Relaxed structures: Pb4S2SeTe

In Pb4S2SeTe, one Te atom in 4 was replaced by As, I or Bi. All runs used one cell of 32 atoms, in which the atoms and the lattice relaxed.

Pb4S2SeTe (P-1), relaxed in r2SCAN:
{"group": "P-1", "cell": {"a": 4.36, "b": 7.531, "c": 15.139, "alpha": 99.65, "beta": 90.01, "gamma": 106.8}, "sites": [["Pb", "2i", 0.1106, 0.2215, 0.9348], ["Pb", "2i", 0.1202, 0.2406, 0.4371], ["Pb", "2i", 0.3801, 0.7605, 0.3209], ["Pb", "2i", 0.3861, 0.7717, 0.8053], ["S", "1d", 0.5, 0, 0], ["S", "1f", 0.5, 0, 0.5], ["S", "2i", 0.0033, 0.0066, 0.7405], ["Se", "2i", 0.2542, 0.5083, 0.6247], ["Te", "2i", 0.2468, 0.4938, 0.1252]]}

Pb4S2SeTe (P-1), relaxed in PBEsol:
{"group": "P-1", "cell": {"a": 4.305, "b": 7.433, "c": 14.939, "alpha": 99.63, "beta": 90.02, "gamma": 106.8}, "sites": [["Pb", "2i", 0.1102, 0.2207, 0.9337], ["Pb", "2i", 0.1198, 0.24, 0.4378], ["Pb", "2i", 0.3792, 0.7588, 0.3204], ["Pb", "2i", 0.3878, 0.7747, 0.8062], ["S", "1d", 0.5, 0, 0], ["S", "1f", 0.5, 0, 0.5], ["S", "2i", 0.0038, 0.0076, 0.7413], ["Se", "2i", 0.2541, 0.5078, 0.6246], ["Te", "2i", 0.2466, 0.4936, 0.1248]]}

As substituting for Te in Pb4S2SeTe (P-1), 1 in 4, relaxed in r2SCAN:
32
Lattice="-7.172 2.1703 0.0145 -0.0092 8.6508 -0.0117 -4.5265 -2.1379 -14.8249" pbc="T T T"
S -4.547 0.013 -14.817
S -4.545 4.366 -14.802
Pb -6.402 2.065 -13.753
Pb -6.464 6.647 -13.791
Te -8.497 4.349 -12.982
As -8.477 0.032 -12.931
Pb -10.422 2.063 -11.972
Pb -10.465 6.637 -12.031
S -5.269 2.175 -11.021
S -5.262 6.512 -11.028
Pb -7.107 0.045 -10.194
Pb -7.04 4.324 -10.072
Se -9.15 2.184 -9.274
Se -9.167 6.511 -9.264
Pb -3.944 2.184 -8.398
Pb -3.945 6.496 -8.33
S -5.837 4.347 -7.434
S -5.872 8.661 -7.448
Pb -7.722 2.157 -6.455
Pb -7.749 6.52 -6.512
Se -2.55 2.169 -5.588
Se -2.541 6.504 -5.574
Pb -4.635 8.683 -4.78
Pb -4.607 4.318 -4.726
S -6.45 2.178 -3.859
S -6.458 6.506 -3.84
Pb -1.131 2.16 -2.903
Pb -1.124 6.5 -2.824
Te -3.222 4.333 -1.857
Te -3.249 8.659 -1.87
Pb -5.478 6.506 -0.973
Pb -5.354 2.149 -0.696

As substituting for Te in Pb4S2SeTe (P-1), 1 in 4, relaxed in PBEsol:
32
Lattice="-7.0859 2.1402 0.016 -0.008 8.5342 -0.0071 -4.4714 -2.1173 -14.6311" pbc="T T T"
S -4.487 0.007 -14.625
S -4.52 4.291 -14.601
Pb -6.319 2.04 -13.573
Pb -6.375 6.541 -13.602
As -8.377 0.024 -12.768
Te -8.396 4.281 -12.808
Pb -10.364 6.533 -11.875
Pb -10.326 2.034 -11.829
S -5.177 2.146 -10.885
S -5.205 6.413 -10.874
Pb -7.035 0.039 -10.076
Pb -6.966 4.263 -9.946
Se -9.036 2.148 -9.131
Se -9.042 6.417 -9.142
Pb -3.904 2.148 -8.276
Pb -3.902 6.41 -8.218
S -5.79 0.007 -7.35
S -5.774 4.277 -7.321
Pb -7.623 2.13 -6.376
Pb -7.648 6.426 -6.433
Se -2.515 2.135 -5.51
Se -2.516 6.409 -5.491
Pb -4.542 4.262 -4.659
Pb -4.566 8.561 -4.712
S -6.36 2.142 -3.756
S -6.371 6.413 -3.781
Pb -1.098 2.13 -2.847
Pb -1.091 6.411 -2.782
Te -3.191 4.272 -1.817
Te -3.205 8.537 -1.841
Pb -5.41 6.421 -0.966
Pb -5.296 2.12 -0.728

I substituting for Te in Pb4S2SeTe (P-1), 1 in 4, relaxed in r2SCAN:
32
Lattice="-7.2735 2.146 0.021 0.0321 8.6919 0.0713 -4.6371 -2.3125 -14.9579" pbc="T T T"
S -11.891 2.014 -14.905
S -4.611 4.207 -14.856
Pb -6.34 2.12 -14.033
Pb -6.29 6.295 -13.95
I -8.654 -0.14 -13.068
Te -8.635 4.212 -13.017
Pb -10.876 2.13 -11.983
Pb -10.824 6.287 -11.882
S -5.321 2.062 -11.058
S -5.351 6.411 -10.994
Pb -7.265 4.268 -10.102
Pb -7.219 -0.145 -10.005
Se -9.32 2.062 -9.285
Se -9.276 6.411 -9.259
Pb -4.03 6.438 -8.371
Pb -4.034 2.079 -8.328
S -5.947 -0.078 -7.481
S -5.952 4.259 -7.416
Pb -7.896 2.119 -6.565
Pb -7.845 6.401 -6.456
Se -2.569 2.121 -5.583
Se -2.568 6.462 -5.55
Pb -4.66 4.312 -4.8
Pb -4.625 8.598 -4.705
S -6.539 2.115 -3.819
S -6.512 6.47 -3.811
Pb -1.124 2.148 -2.896
Pb -1.119 6.485 -2.945
Te -3.259 4.319 -1.834
Te -3.221 8.67 -1.794
Pb -5.505 2.166 -1.165
Pb -5.43 6.47 -0.928

I substituting for Te in Pb4S2SeTe (P-1), 1 in 4, relaxed in PBEsol:
32
Lattice="-7.1828 2.1175 0.0215 0.0305 8.5719 0.0723 -4.5782 -2.2833 -14.745" pbc="T T T"
S -11.744 1.975 -14.703
S -11.721 6.266 -14.646
Pb -6.262 2.084 -13.801
Pb -6.219 6.213 -13.722
I -8.547 -0.14 -12.892
Te -8.525 4.149 -12.843
Pb -10.739 2.087 -11.813
Pb -10.698 6.211 -11.724
S -5.29 2.031 -10.91
S -5.284 6.318 -10.865
Pb -7.174 4.199 -9.957
Pb -7.133 -0.129 -9.877
Se -9.201 2.029 -9.172
Se -9.172 6.323 -9.127
Pb -3.984 2.061 -8.202
Pb -3.983 6.345 -8.225
S -5.881 -0.08 -7.362
S -5.869 4.198 -7.321
Pb -7.786 2.083 -6.46
Pb -7.741 6.327 -6.369
Se -2.548 2.088 -5.505
Se -2.535 6.369 -5.481
Pb -4.596 4.248 -4.713
Pb -4.56 8.494 -4.63
S -6.453 2.082 -3.784
S -6.43 6.375 -3.744
Pb -1.091 6.394 -2.864
Pb -1.092 2.121 -2.835
Te -3.21 4.255 -1.807
Te -3.183 8.547 -1.76
Pb -5.445 2.135 -1.132
Pb -5.371 6.386 -0.932

Bi substituting for Te in Pb4S2SeTe (P-1), 1 in 4, relaxed in r2SCAN:
32
Lattice="-7.2223 2.1803 0.0146 -0.0051 8.7045 0.011 -4.5717 -2.1921 -14.8679" pbc="T T T"
Pb -6.347 2.153 -13.845
Pb -6.38 6.552 -13.828
Bi -8.545 -0.003 -13.016
Te -8.563 4.341 -13.005
Pb -10.592 2.133 -11.95
Pb -10.603 6.525 -11.942
S -5.356 2.203 -10.982
S -5.338 6.513 -10.998
Pb -7.11 0.014 -10.107
Pb -7.114 4.34 -10.066
Se -9.259 2.174 -9.278
Se -9.273 6.536 -9.277
Pb -3.963 2.177 -8.349
Pb -3.97 6.513 -8.338
S -5.922 0.006 -7.437
S -5.916 4.351 -7.414
Pb -7.787 2.167 -6.466
Pb -7.796 6.523 -6.465
Se -2.57 2.174 -5.594
Se -2.58 6.523 -5.592
Pb -4.632 4.344 -4.745
Pb -4.648 8.703 -4.749
S -6.494 2.165 -3.869
S -6.489 6.533 -3.865
Pb -1.142 2.172 -2.871
Pb -1.163 6.512 -2.855
Te -3.244 8.708 -1.862
Te -3.237 4.331 -1.85
Pb -5.471 6.528 -0.966
Pb -5.49 2.148 -0.923
S -7.214 8.681 -0.059
S -7.225 4.362 -0.039

Bi substituting for Te in Pb4S2SeTe (P-1), 1 in 4, relaxed in PBEsol:
32
Lattice="-7.1314 2.1539 0.0084 -0.0037 8.6035 0.0084 -4.5258 -2.1633 -14.6471" pbc="T T T"
Pb -6.271 2.13 -13.629
Pb -6.287 6.463 -13.629
Bi -8.452 -0.009 -12.839
Te -8.458 4.294 -12.81
Pb -10.513 2.113 -11.814
Pb -10.529 6.452 -11.814
S -5.278 2.17 -10.818
S -5.27 6.44 -10.83
Pb -7.058 0.016 -9.975
Pb -7.064 4.291 -9.936
Se -9.133 2.149 -9.133
Se -9.138 6.46 -9.137
Pb -3.932 2.157 -8.232
Pb -3.946 6.438 -8.225
S -5.847 0.002 -7.331
S -5.841 4.303 -7.295
Pb -7.704 2.144 -6.4
Pb -7.706 6.444 -6.406
Se -2.538 2.147 -5.496
Se -2.547 6.45 -5.495
Pb -4.571 4.298 -4.671
Pb -4.582 8.598 -4.684
S -6.412 2.143 -3.785
S -6.399 6.456 -3.788
Pb -1.108 2.154 -2.828
Pb -1.133 6.434 -2.818
Te -3.198 4.286 -1.801
Te -3.198 8.61 -1.824
Pb -5.423 2.13 -0.966
Pb -5.395 6.456 -0.97
S -7.122 4.311 -0.025
S -7.123 8.591 -0.029
